Relaxed structures from a DFT study of Au on Zr's site in ZrO2 (Pca21)

They can include metastable forms and reference structures, such as a clean host or a free molecule. Learned potentials proposed many of the starting structures, and made any amorphous part.

A periodic cell (AuO128Zr63, charge +1), relaxed in r2SCAN:
192
Lattice="0 10.1442 10.1948 0 10.1442 -10.1948 -10.5722 10.1442 0" pbc="T T T"
O -1.099 10.366 -9.028
O -3.856 15.018 -8.923
O -6.502 15.411 -8.912
O -7.232 18.123 -8.374
O -1.929 13.056 -8.333
Zr -0.153 8.943 -7.644
Zr -2.801 11.358 -7.645
Zr -5.451 14.036 -7.642
Zr -8.089 16.39 -7.643
O -1.417 10.331 -6.413
O -4.073 15.032 -6.367
O -6.719 15.398 -6.363
O -9.324 20.097 -6.39
O -0.702 7.958 -5.826
O -3.353 12.33 -5.821
O -5.995 13.028 -5.811
O -0.712 13.039 -5.8
O -8.645 17.4 -5.826
O -3.37 17.419 -5.846
O -6.002 18.089 -5.834
O -8.636 22.491 -5.825
Zr -2.48 8.967 -5.113
Zr -5.128 11.325 -5.103
Zr -7.772 14.026 -5.096
Zr -2.487 14.028 -5.09
Zr -10.416 16.393 -5.091
Zr -5.128 16.4 -5.096
Zr -7.77 19.089 -5.096
Zr -10.41 21.471 -5.12
O -1.2 5.244 -3.797
O -3.865 9.947 -3.821
O -6.509 10.337 -3.814
O -1.224 10.33 -3.846
O -9.151 15.019 -3.812
O -3.864 15.024 -3.817
O -6.508 15.39 -3.817
O -1.216 15.38 -3.814
O -9.156 20.097 -3.833
O -3.86 20.088 -3.818
O -6.508 20.472 -3.816
O -9.142 25.171 -3.809
O -1.933 7.938 -3.291
O -4.586 12.328 -3.272
O -1.946 13.02 -3.264
O -9.86 17.4 -3.272
O -4.585 17.398 -3.274
O -7.229 18.089 -3.279
O -1.925 18.052 -3.346
O -9.874 22.469 -3.287
O -7.225 23.169 -3.28
O -7.238 13.022 -3.249
Zr -5.44 8.95 -2.562
Zr -0.17 8.957 -2.568
Zr -8.095 11.31 -2.565
Zr -2.811 11.322 -2.554
Zr -5.45 14.027 -2.553
Zr -8.092 16.396 -2.554
Zr -2.803 16.39 -2.562
Zr -8.098 21.468 -2.558
Zr -0.129 3.847 -2.548
Zr -2.781 6.232 -2.535
Zr -0.161 14.019 -2.549
Zr -5.457 19.103 -2.55
O -1.614 20.285 -1.404
O -4.084 9.952 -1.268
O -6.743 10.297 -1.271
O -1.435 10.313 -1.285
O -9.325 15.002 -1.258
O -4.073 15.013 -1.265
O -6.691 15.42 -1.269
O -1.434 15.389 -1.269
O -9.373 20.091 -1.274
O -4.156 20.114 -1.256
O -6.751 20.472 -1.263
O -9.355 25.181 -1.267
O -1.403 5.142 -1.246
O -0.724 7.913 -0.753
O -3.364 17.407 -0.757
O -8.651 27.592 -0.759
O -0.612 2.765 -0.658
O -3.337 7.238 -0.722
O -5.979 7.942 -0.72
O -3.364 12.332 -0.724
O -6.039 13.012 -0.73
O -0.717 13.019 -0.724
O -8.639 17.39 -0.72
O -6.009 18.093 -0.722
O -0.727 18.054 -0.739
O -8.646 22.485 -0.736
O -3.339 22.463 -0.716
O -5.996 23.175 -0.73
O -8.577 12.299 -0.618
Zr -2.474 3.832 0.034
Zr -5.11 6.224 -0.015
Zr -7.711 8.913 -0.004
Zr -2.483 8.953 -0.009
Zr -5.124 11.329 -0.002
Zr -2.485 14.031 -0.002
Zr -7.732 14.109 0.027
Zr -10.403 16.39 -0.005
Zr -5.111 16.411 -0.013
Zr -7.773 19.097 0
Zr -2.503 19.1 -0.028
Zr -10.409 21.47 -0.009
Zr -5.142 21.477 0.003
Zr -7.77 24.175 -0.006
Zr -10.418 26.539 -0.014
Au -10.149 11.387 0.223
O -1.223 5.286 1.294
O -9.101 10.012 1.268
O -3.849 9.961 1.276
O -6.473 10.335 1.296
O -1.214 10.329 1.259
O -9.156 15.019 1.303
O -3.853 15.044 1.285
O -6.502 15.412 1.279
O -1.215 15.424 1.286
O -9.14 20.107 1.28
O -3.815 20.131 1.284
O -6.488 20.466 1.284
O -9.142 25.179 1.284
O -4.581 7.258 1.808
O -1.936 7.962 1.818
O -4.577 12.347 1.813
O -7.224 13.049 1.842
O -1.931 13.035 1.825
O -9.858 17.409 1.812
O -4.553 17.427 1.804
O -7.214 18.1 1.84
O -1.92 18.15 1.845
O -9.86 22.481 1.824
O -4.57 22.492 1.83
O -7.214 23.166 1.817
O -9.839 27.577 1.799
O -9.899 12.328 1.982
Zr -2.815 6.267 2.54
Zr -0.16 8.966 2.534
Zr -2.798 11.335 2.537
Zr -0.159 14.032 2.545
Zr -2.795 16.416 2.548
Zr -8.086 21.473 2.546
Zr -0.194 3.975 2.592
Zr -5.419 8.954 2.552
Zr -7.991 11.355 2.615
Zr -5.429 14.045 2.558
Zr -8.094 16.42 2.568
Zr -5.433 19.108 2.551
O -1.438 5.271 3.839
O -4.063 9.969 3.823
O -6.688 10.325 3.848
O -1.419 10.337 3.802
O -4.06 15.041 3.831
O -6.705 15.409 3.83
O -1.424 15.406 3.839
O -9.349 20.096 3.835
O -4.063 20.108 3.827
O -6.705 20.477 3.829
O -9.355 25.175 3.83
O -9.364 15.052 3.854
O -0.709 7.956 4.346
O -3.349 12.341 4.37
O -6.004 13.012 4.356
O -0.699 13.024 4.374
O -8.635 17.412 4.385
O -3.35 17.416 4.364
O -5.984 18.102 4.378
O -8.628 22.471 4.372
Zr -2.479 8.965 5.074
Zr -5.112 11.331 5.11
Zr -2.468 14.025 5.108
Zr -7.76 14.054 5.105
Zr -10.422 16.429 5.13
Zr -5.113 16.407 5.104
Zr -7.761 19.106 5.095
Zr -10.408 21.466 5.085
O -1.213 10.328 6.334
O -3.844 15.03 6.38
O -6.496 15.399 6.374
O -9.139 20.072 6.407
O -4.584 12.34 6.913
O -1.908 13.013 6.934
O -9.866 17.402 6.932
O -4.559 17.392 6.935
O -7.202 18.089 6.915
O -9.835 22.471 6.906
Zr -2.808 11.313 7.644
Zr -5.445 14.03 7.642
Zr -8.094 16.401 7.633
Zr -0.223 8.967 7.655
O -4.06 15.009 8.924
O -6.714 15.409 8.926
O -9.488 20.225 8.93

A periodic cell (AuO128Zr63, charge -3), relaxed in r2SCAN:
192
Lattice="0 10.1442 10.1948 0 10.1442 -10.1948 -10.5722 10.1442 0" pbc="T T T"
O -1.341 10.298 -8.888
O -3.885 15.045 -8.921
O -6.509 15.406 -8.93
O -9.081 19.954 -8.784
O -7.18 18.063 -8.358
O -1.957 13.076 -8.316
Zr -0.168 9.028 -7.703
Zr -2.78 11.3 -7.7
Zr -5.446 14.038 -7.672
Zr -8.101 16.412 -7.651
O -10.034 22.287 -7.622
O -1.411 10.353 -6.354
O -4.074 15.033 -6.37
O -6.714 15.398 -6.373
O -9.331 20.033 -6.297
O -5.977 13.026 -5.857
O -0.713 7.961 -5.813
O -3.327 12.326 -5.792
O -8.614 17.378 -5.791
O -3.354 17.41 -5.834
O -5.993 18.102 -5.814
O -0.703 13.14 -5.625
O -8.522 22.4 -5.603
Zr -2.463 8.971 -5.113
Zr -5.111 11.341 -5.119
Zr -7.765 14.024 -5.104
Zr -2.512 14.038 -5.069
Zr -10.413 16.411 -5.107
Zr -5.13 16.405 -5.104
Zr -7.778 19.101 -5.088
Zr -10.387 21.503 -5.144
O -6.495 10.313 -3.854
O -1.21 5.258 -3.827
O -3.857 9.966 -3.833
O -1.214 10.365 -3.832
O -9.114 15.054 -3.823
O -3.877 15.053 -3.807
O -6.499 15.419 -3.816
O -1.23 15.424 -3.808
O -9.159 20.109 -3.799
O -3.847 20.122 -3.816
O -6.506 20.491 -3.823
O -9.147 25.192 -3.791
O -7.158 12.998 -3.36
O -1.939 7.98 -3.27
O -4.576 12.341 -3.275
O -9.876 17.429 -3.278
O -4.585 17.433 -3.282
O -7.236 18.116 -3.251
O -1.923 18.077 -3.324
O -1.981 13.073 -3.199
O -9.898 22.475 -3.221
O -7.231 23.216 -3.213
Zr -2.8 6.267 -2.565
Zr -5.447 8.974 -2.559
Zr -0.163 8.991 -2.569
Zr -8.119 11.29 -2.617
Zr -2.807 11.335 -2.565
Zr -5.469 14.033 -2.552
Zr -0.175 14.047 -2.551
Zr -8.11 16.411 -2.551
Zr -5.452 19.126 -2.55
Zr -8.111 21.495 -2.568
Zr -0.163 3.839 -2.55
Zr -2.807 16.432 -2.545
O -1.564 20.324 -1.391
O -1.443 5.349 -1.266
O -4.054 9.962 -1.285
O -6.66 10.407 -1.29
O -1.428 10.355 -1.284
O -4.082 15.037 -1.269
O -9.4 15.099 -1.261
O -6.733 15.42 -1.274
O -1.438 15.415 -1.268
O -9.366 20.118 -1.278
O -4.139 20.133 -1.27
O -6.746 20.491 -1.28
O -9.367 25.174 -1.261
O -8.598 12.575 -1.098
O -0.885 2.911 -0.926
O -3.369 7.289 -0.739
O -6.002 7.979 -0.745
O -0.707 7.997 -0.718
O -3.355 12.333 -0.72
O -0.712 13.045 -0.711
O -5.981 13.072 -0.677
O -8.655 17.43 -0.719
O -3.369 17.417 -0.731
O -6.007 18.109 -0.718
O -0.696 18.084 -0.712
O -8.641 22.483 -0.714
O -3.404 22.49 -0.72
O -6.004 23.196 -0.725
O -8.612 27.512 -0.665
Zr -2.45 3.884 -0.023
Zr -5.136 6.275 -0.011
Zr -7.802 9.023 -0.025
Zr -2.487 8.976 -0.022
Zr -5.132 11.337 -0.021
Zr -2.493 14.043 -0.018
Zr -7.791 14.058 0.011
Zr -10.442 16.423 -0.002
Zr -5.124 16.411 -0.008
Zr -7.782 19.116 -0.017
Zr -2.469 19.149 0.005
Zr -10.418 21.485 -0.019
Zr -5.154 21.488 -0.009
Zr -7.772 24.195 -0.018
Zr -10.411 26.557 0.021
Au -9.916 12.134 0.49
O -1.235 5.273 1.276
O -3.87 9.965 1.266
O -6.503 10.334 1.264
O -1.232 10.343 1.258
O -9.171 15.04 1.319
O -3.873 15.028 1.272
O -6.514 15.418 1.284
O -1.229 15.385 1.271
O -9.167 20.102 1.252
O -3.928 20.084 1.262
O -6.534 20.481 1.267
O -9.144 25.156 1.286
O -4.567 7.276 1.809
O -1.942 7.954 1.801
O -4.609 12.335 1.835
O -1.956 13.025 1.806
O -9.869 17.415 1.836
O -4.592 17.4 1.831
O -7.238 18.105 1.828
O -1.918 18.051 1.816
O -9.877 22.474 1.81
O -4.58 22.473 1.826
O -7.216 23.169 1.797
O -7.283 13.035 1.869
O -9.886 27.515 1.869
Zr -2.819 6.254 2.529
Zr -5.46 8.961 2.534
Zr -0.178 8.967 2.519
Zr -2.822 11.335 2.533
Zr -5.472 14.034 2.547
Zr -0.166 14.037 2.53
Zr -2.806 16.403 2.537
Zr -5.456 19.115 2.524
Zr -8.096 21.476 2.513
Zr -0.211 3.916 2.64
Zr -8.108 11.282 2.6
Zr -8.102 16.404 2.559
O -1.435 5.273 3.829
O -4.074 9.959 3.823
O -6.697 10.318 3.824
O -1.439 10.322 3.794
O -4.086 15.032 3.818
O -6.716 15.414 3.831
O -1.43 15.412 3.815
O -9.35 20.096 3.776
O -4.056 20.102 3.809
O -6.705 20.484 3.805
O -9.375 25.164 3.831
O -9.351 15.028 3.872
O -0.704 7.957 4.347
O -3.361 12.34 4.347
O -0.732 13.019 4.308
O -8.628 22.487 4.308
O -5.98 13.047 4.39
O -8.638 17.406 4.386
O -3.35 17.409 4.376
O -5.991 18.102 4.359
Zr -10.419 21.469 5.035
Zr -2.475 8.963 5.1
Zr -5.116 11.335 5.092
Zr -7.76 14.046 5.131
Zr -2.481 14.038 5.071
Zr -10.417 16.431 5.138
Zr -5.124 16.407 5.087
Zr -7.763 19.112 5.068
O -1.201 10.347 6.333
O -9.166 20.108 6.29
O -3.855 15.045 6.364
O -6.496 15.417 6.377
O -1.947 13.018 6.824
O -9.845 22.512 6.762
O -4.596 12.353 6.909
O -9.87 17.425 6.949
O -4.584 17.42 6.913
O -7.223 18.108 6.907
Zr -5.44 14.047 7.644
Zr -0.149 9.039 7.709
Zr -2.78 11.348 7.666
Zr -8.106 16.435 7.669
O -9.183 19.996 8.82
O -4.065 15.049 8.916
O -6.706 15.424 8.92

A periodic cell (AuO128Zr63, charge -2, atomic moments summing to 0.9 μB), relaxed in r2SCAN:
192
Lattice="0 10.1442 10.1948 0 10.1442 -10.1948 -10.5722 10.1442 0" pbc="T T T"
O -1.288 10.355 -8.958
O -3.882 15.03 -8.922
O -6.51 15.417 -8.929
O -9.14 20.144 -8.92
O -1.933 13.058 -8.32
O -7.225 18.112 -8.349
Zr -0.161 9.018 -7.709
Zr -2.803 11.316 -7.695
Zr -5.453 14.04 -7.665
Zr -8.094 16.412 -7.654
O -1.4 10.35 -6.405
O -4.073 15.032 -6.374
O -6.714 15.395 -6.378
O -9.294 20.001 -6.364
O -0.7 7.965 -5.839
O -3.327 12.323 -5.808
O -5.981 13.027 -5.833
O -8.607 17.364 -5.786
O -3.35 17.407 -5.84
O -5.987 18.101 -5.826
O -0.704 13.15 -5.587
O -8.448 22.353 -5.518
Zr -10.353 21.521 -5.198
Zr -2.453 8.981 -5.132
Zr -5.113 11.328 -5.121
Zr -7.766 14.027 -5.101
Zr -2.512 14.038 -5.07
Zr -10.409 16.412 -5.112
Zr -5.126 16.405 -5.107
Zr -7.768 19.099 -5.107
O -1.212 10.371 -3.871
O -1.211 5.26 -3.834
O -3.856 9.956 -3.845
O -6.5 10.319 -3.845
O -9.136 15.034 -3.825
O -3.878 15.047 -3.812
O -6.504 15.411 -3.825
O -1.227 15.423 -3.813
O -9.164 20.093 -3.834
O -3.857 20.098 -3.833
O -6.506 20.484 -3.832
O -9.139 25.184 -3.799
O -1.929 7.977 -3.294
O -4.58 12.33 -3.282
O -7.2 13.016 -3.294
O -9.872 17.411 -3.275
O -4.583 17.42 -3.282
O -7.234 18.109 -3.26
O -1.92 18.071 -3.334
O -1.994 13.08 -3.184
O -9.897 22.46 -3.222
O -7.219 23.223 -3.189
Zr -0.16 3.861 -2.563
Zr -2.791 6.268 -2.574
Zr -5.433 8.971 -2.575
Zr -0.157 8.994 -2.596
Zr -8.114 11.288 -2.572
Zr -2.796 11.326 -2.575
Zr -5.458 14.028 -2.557
Zr -0.172 14.032 -2.561
Zr -8.102 16.403 -2.561
Zr -2.8 16.416 -2.558
Zr -5.457 19.117 -2.561
Zr -8.108 21.486 -2.595
O -1.565 20.311 -1.41
O -1.43 5.296 -1.287
O -4.037 9.95 -1.295
O -1.408 10.341 -1.305
O -6.632 10.381 -1.293
O -9.358 15.049 -1.279
O -4.071 15.027 -1.273
O -6.713 15.414 -1.283
O -1.428 15.412 -1.27
O -9.352 20.101 -1.295
O -4.134 20.122 -1.281
O -6.738 20.487 -1.288
O -9.357 25.157 -1.272
O -0.751 2.968 -0.772
O -5.988 7.965 -0.751
O -8.587 12.383 -0.823
O -3.35 7.271 -0.741
O -0.701 7.964 -0.736
O -3.341 12.323 -0.717
O -0.7 13.041 -0.704
O -5.972 13.059 -0.698
O -8.641 17.399 -0.716
O -3.363 17.407 -0.741
O -5.998 18.101 -0.724
O -0.691 18.082 -0.719
O -8.624 22.47 -0.715
O -3.352 22.47 -0.719
O -5.976 23.199 -0.706
O -8.586 27.48 -0.659
Zr -2.465 3.889 -0.009
Zr -5.123 6.261 -0.021
Zr -7.758 8.995 -0.042
Zr -2.468 8.967 -0.033
Zr -5.115 11.328 -0.025
Zr -7.776 14.043 -0.019
Zr -2.482 14.037 -0.018
Zr -10.434 16.39 -0.013
Zr -5.124 16.398 -0.014
Zr -7.773 19.103 -0.027
Zr -2.488 19.121 -0.026
Zr -10.401 21.477 -0.03
Zr -5.144 21.48 -0.016
Zr -7.768 24.185 -0.022
Zr -10.397 26.548 -0.001
Au -10.318 11.544 0.165
O -1.216 10.337 1.245
O -9.154 20.091 1.247
O -1.246 5.281 1.268
O -3.854 9.962 1.255
O -6.492 10.325 1.257
O -9.192 14.957 1.297
O -3.864 15.03 1.269
O -6.521 15.403 1.273
O -1.219 15.407 1.276
O -3.898 20.087 1.256
O -6.52 20.472 1.261
O -9.144 25.163 1.284
O -4.576 7.267 1.801
O -1.94 7.961 1.806
O -4.599 12.332 1.836
O -7.28 13.022 1.836
O -1.946 13.033 1.82
O -9.866 17.382 1.82
O -4.581 17.398 1.819
O -7.231 18.088 1.825
O -1.928 18.11 1.825
O -9.87 22.469 1.814
O -4.579 22.475 1.826
O -7.218 23.172 1.808
O -9.866 27.559 1.843
Zr -2.806 6.251 2.526
Zr -5.444 8.964 2.526
Zr -0.163 8.956 2.511
Zr -2.806 11.329 2.526
Zr -5.457 14.035 2.541
Zr -0.16 14.034 2.532
Zr -8.106 16.378 2.541
Zr -2.797 16.41 2.535
Zr -5.454 19.103 2.523
Zr -8.092 21.47 2.514
Zr -0.194 3.881 2.642
Zr -8.078 11.312 2.605
O -9.932 12.207 2.674
O -1.428 5.267 3.827
O -4.058 9.957 3.809
O -6.675 10.327 3.818
O -1.417 10.324 3.784
O -4.068 15.033 3.81
O -6.702 15.413 3.82
O -1.426 15.409 3.816
O -9.345 20.095 3.774
O -4.054 20.101 3.8
O -6.704 20.48 3.803
O -9.367 25.17 3.823
O -9.332 15.014 3.868
O -0.694 7.95 4.34
O -0.709 13.029 4.346
O -8.626 22.483 4.331
O -3.338 12.327 4.364
O -5.96 13.049 4.376
O -8.631 17.402 4.364
O -3.341 17.411 4.366
O -5.979 18.105 4.36
Zr -10.404 21.463 5.048
Zr -2.466 8.957 5.079
Zr -5.111 11.328 5.082
Zr -7.739 14.043 5.139
Zr -2.474 14.033 5.077
Zr -10.407 16.414 5.121
Zr -5.113 16.407 5.08
Zr -7.76 19.105 5.069
O -1.208 10.345 6.321
O -9.155 20.122 6.289
O -3.848 15.037 6.361
O -6.486 15.408 6.368
O -4.592 12.338 6.909
O -1.939 13.024 6.888
O -9.856 17.413 6.934
O -4.572 17.408 6.912
O -7.209 18.097 6.898
O -9.848 22.486 6.857
Zr -2.799 11.32 7.633
Zr -5.428 14.04 7.644
Zr -0.152 9.007 7.671
Zr -8.09 16.422 7.662
O -9.138 19.884 8.772
O -4.052 15.04 8.914
O -6.692 15.41 8.914

A periodic cell (AuO128Zr63, atomic moments summing to 0.9 μB), relaxed in r2SCAN:
192
Lattice="0 10.1442 10.1948 0 10.1442 -10.1948 -10.5722 10.1442 0" pbc="T T T"
O -1.195 10.422 -8.999
O -3.874 15.03 -8.915
O -6.509 15.419 -8.916
O -7.252 18.14 -8.352
O -1.935 13.075 -8.317
Zr -0.161 8.981 -7.676
Zr -2.811 11.356 -7.661
Zr -5.458 14.044 -7.646
Zr -8.092 16.411 -7.646
O -1.409 10.347 -6.409
O -4.076 15.036 -6.365
O -6.721 15.399 -6.365
O -9.313 20.066 -6.391
O -0.697 7.968 -5.838
O -3.348 12.335 -5.816
O -5.993 13.031 -5.812
O -8.629 17.388 -5.802
O -3.364 17.416 -5.834
O -5.996 18.092 -5.831
O -0.704 13.075 -5.734
O -8.579 22.448 -5.741
Zr -2.467 8.973 -5.121
Zr -5.124 11.329 -5.106
Zr -7.774 14.023 -5.091
Zr -2.492 14.034 -5.079
Zr -10.416 16.404 -5.099
Zr -5.128 16.401 -5.095
Zr -7.766 19.094 -5.1
Zr -10.392 21.483 -5.136
O -1.214 10.342 -3.851
O -1.2 5.249 -3.805
O -3.857 9.955 -3.831
O -6.507 10.328 -3.826
O -9.151 15.018 -3.811
O -3.866 15.033 -3.812
O -6.508 15.396 -3.817
O -1.213 15.396 -3.81
O -9.153 20.097 -3.835
O -3.856 20.092 -3.824
O -6.503 20.475 -3.82
O -9.135 25.181 -3.802
O -1.929 7.95 -3.295
O -4.585 12.328 -3.272
O -9.862 17.403 -3.27
O -4.582 17.406 -3.274
O -7.226 18.096 -3.272
O -1.916 18.062 -3.327
O -9.876 22.466 -3.266
O -7.218 23.18 -3.26
O -7.235 13.019 -3.245
O -1.957 13.038 -3.242
Zr -0.138 3.851 -2.55
Zr -5.431 8.961 -2.569
Zr -0.162 8.968 -2.574
Zr -8.111 11.269 -2.56
Zr -2.801 11.326 -2.559
Zr -5.459 14.024 -2.55
Zr -0.161 14.023 -2.552
Zr -8.094 16.399 -2.556
Zr -2.798 16.403 -2.559
Zr -5.453 19.107 -2.555
Zr -8.096 21.472 -2.565
Zr -2.784 6.246 -2.546
O -1.543 20.332 -1.386
O -1.415 5.189 -1.259
O -4.048 9.945 -1.279
O -1.42 10.325 -1.289
O -6.656 10.356 -1.277
O -9.339 15.016 -1.264
O -4.076 15.02 -1.264
O -6.706 15.415 -1.27
O -1.429 15.4 -1.266
O -9.36 20.094 -1.283
O -4.122 20.113 -1.271
O -6.734 20.475 -1.272
O -9.356 25.157 -1.267
O -0.683 2.854 -0.651
O -3.342 7.248 -0.724
O -0.718 7.93 -0.747
O -5.987 7.954 -0.742
O -8.667 12.301 -0.66
O -3.362 12.335 -0.726
O -6.032 13.024 -0.714
O -0.714 13.025 -0.718
O -8.64 17.394 -0.72
O -3.357 17.41 -0.744
O -6.001 18.097 -0.724
O -0.699 18.077 -0.718
O -8.635 22.477 -0.727
O -3.344 22.467 -0.715
O -5.992 23.176 -0.723
O -8.597 27.494 -0.678
Zr -7.744 8.959 -0.05
Zr -2.489 3.862 0.026
Zr -5.123 6.244 -0.018
Zr -2.478 8.96 -0.015
Zr -5.114 11.324 -0.014
Zr -2.483 14.037 -0.005
Zr -7.753 14.069 0.007
Zr -10.414 16.391 -0.01
Zr -5.117 16.405 -0.014
Zr -7.77 19.1 -0.01
Zr -2.489 19.115 -0.039
Zr -10.405 21.473 -0.016
Zr -5.136 21.476 -0.008
Zr -7.771 24.18 -0.006
Zr -10.401 26.542 -0.006
Au -10.285 11.47 0.226
O -9.171 10.049 1.227
O -1.244 5.304 1.286
O -3.86 9.962 1.268
O -6.5 10.333 1.276
O -1.217 10.334 1.256
O -9.174 14.999 1.299
O -3.857 15.043 1.281
O -6.515 15.406 1.274
O -1.218 15.423 1.286
O -9.145 20.103 1.262
O -3.844 20.117 1.272
O -6.498 20.471 1.275
O -9.146 25.175 1.29
O -4.59 7.266 1.809
O -1.945 7.97 1.823
O -4.584 12.343 1.823
O -7.232 13.04 1.834
O -1.937 13.036 1.825
O -9.863 17.4 1.814
O -4.566 17.415 1.812
O -7.219 18.098 1.831
O -1.933 18.161 1.834
O -9.864 22.48 1.819
O -4.576 22.492 1.825
O -7.216 23.173 1.817
O -9.861 27.575 1.827
O -9.873 12.312 2.253
Zr -2.823 6.273 2.541
Zr -5.441 8.961 2.543
Zr -0.162 8.964 2.526
Zr -2.804 11.332 2.536
Zr -0.159 14.037 2.546
Zr -2.794 16.422 2.543
Zr -5.436 19.111 2.539
Zr -8.09 21.473 2.533
Zr -0.208 3.98 2.608
Zr -8.011 11.333 2.593
Zr -5.437 14.043 2.552
Zr -8.098 16.408 2.554
O -1.439 5.283 3.844
O -4.061 9.964 3.819
O -6.681 10.328 3.841
O -1.418 10.335 3.8
O -4.061 15.042 3.826
O -6.706 15.413 3.826
O -1.428 15.413 3.834
O -9.348 20.101 3.796
O -4.059 20.112 3.817
O -6.704 20.482 3.818
O -9.362 25.179 3.832
O -9.355 15.05 3.86
O -0.7 7.959 4.351
O -3.342 12.338 4.372
O -5.987 13.029 4.366
O -0.701 13.035 4.374
O -8.632 17.412 4.374
O -3.344 17.419 4.362
O -5.979 18.105 4.369
O -8.633 22.479 4.358
Zr -2.468 8.962 5.085
Zr -5.109 11.331 5.1
Zr -2.469 14.033 5.101
Zr -7.754 14.054 5.115
Zr -10.412 16.433 5.137
Zr -5.111 16.408 5.097
Zr -7.758 19.108 5.078
Zr -10.408 21.462 5.069
O -1.21 10.335 6.336
O -9.149 20.111 6.319
O -3.843 15.033 6.377
O -6.488 15.403 6.375
O -4.58 12.336 6.915
O -1.921 13.021 6.934
O -9.854 17.411 6.944
O -4.559 17.4 6.925
O -7.207 18.096 6.911
O -9.852 22.46 6.919
Zr -2.795 11.312 7.639
Zr -5.437 14.03 7.644
Zr -0.163 8.995 7.667
Zr -8.085 16.41 7.657
O -9.195 19.935 8.82
O -4.061 15.023 8.925
O -6.701 15.397 8.922

A periodic cell (AuO64Zr31, charge +1), relaxed in r2SCAN:
96
Lattice="10.5722 0 0 5.2861 -10.1442 0 5.2861 0 -10.1948" pbc="T T T"
Zr 13.366 -6.246 -10.173
Zr 18.604 -6.253 -10.148
Au 10.687 -8.852 -9.997
O 6.589 -0.132 -9.018
O 14.62 -9.954 -8.927
O 19.879 -9.875 -8.938
O 11.956 -5.263 -8.896
O 17.241 -5.249 -8.886
O 14.593 -4.872 -8.912
O 9.308 -4.828 -8.894
O 11.988 -0.177 -8.935
O 16.547 -7.927 -8.39
O 13.906 -7.256 -8.357
O 5.956 -2.879 -8.35
O 11.246 -2.882 -8.371
O 13.89 -2.121 -8.362
O 11.302 -7.938 -8.317
O 8.622 -7.219 -8.318
O 8.566 -2.122 -8.327
Zr 13.096 -8.982 -7.655
Zr 18.282 -8.922 -7.634
Zr 10.353 -6.169 -7.612
Zr 15.671 -6.234 -7.63
Zr 7.738 -3.859 -7.632
Zr 13.025 -3.865 -7.644
Zr 5.105 -1.19 -7.642
Zr 10.401 -1.183 -7.647
O 9.133 -9.946 -6.394
O 14.427 -9.947 -6.353
O 11.77 -5.226 -6.35
O 14.404 -4.868 -6.356
O 6.515 -0.187 -6.414
O 11.767 -0.162 -6.39
O 6.48 -5.245 -6.345
O 9.127 -4.871 -6.347
O 12.483 -7.926 -5.886
O 7.192 -7.937 -5.817
O 15.13 -7.252 -5.819
O 9.851 -7.247 -5.805
O 7.215 -2.882 -5.794
O 12.494 -2.86 -5.834
O 4.582 -2.178 -5.827
O 9.867 -2.181 -5.809
Zr 10.734 -8.956 -5.125
Zr 16.001 -8.955 -5.093
Zr 8.079 -6.259 -5.071
Zr 13.367 -6.242 -5.092
Zr 5.437 -3.881 -5.079
Zr 10.734 -3.87 -5.063
Zr 8.096 -1.194 -5.086
Zr 13.378 -1.177 -5.115
O 11.989 -0.167 -3.881
O 9.348 -9.959 -3.84
O 14.632 -9.961 -3.8
O 6.709 -5.263 -3.795
O 12.01 -5.255 -3.801
O 9.357 -4.89 -3.801
O 14.655 -4.896 -3.798
O 6.708 -0.17 -3.846
O 6.002 -7.97 -3.261
O 11.306 -7.949 -3.292
O 13.949 -7.268 -3.277
O 6.014 -2.88 -3.262
O 3.37 -2.207 -3.292
O 8.625 -7.276 -3.241
O 11.31 -2.889 -3.247
O 8.654 -2.185 -3.249
Zr 13.07 -8.944 -2.561
Zr 5.155 -6.273 -2.553
Zr 5.137 -1.174 -2.582
Zr 7.747 -9.027 -2.546
Zr 10.392 -6.274 -2.546
Zr 7.779 -3.882 -2.536
Zr 13.07 -3.9 -2.528
Zr 10.466 -1.165 -2.545
O 1.458 -0.42 -1.413
O 9.243 -9.936 -1.282
O 6.515 -5.273 -1.255
O 11.764 -5.293 -1.253
O 9.144 -4.89 -1.252
O 6.589 -0.215 -1.298
O 14.598 -9.874 -1.247
O 3.866 -4.977 -1.248
O 4.575 -2.215 -0.759
O 7.085 -8.027 -0.668
O 12.49 -7.955 -0.732
O 9.778 -7.294 -0.717
O 1.979 -2.983 -0.652
O 7.228 -2.895 -0.692
O 9.876 -2.176 -0.719
O 4.561 -7.229 -0.612
Zr 2.832 -1.2 -0.06
Zr 10.752 -8.982 -0.021
Zr 5.445 -3.904 -0.004
Zr 10.728 -3.891 -0.004
Zr 8.114 -1.178 -0.031
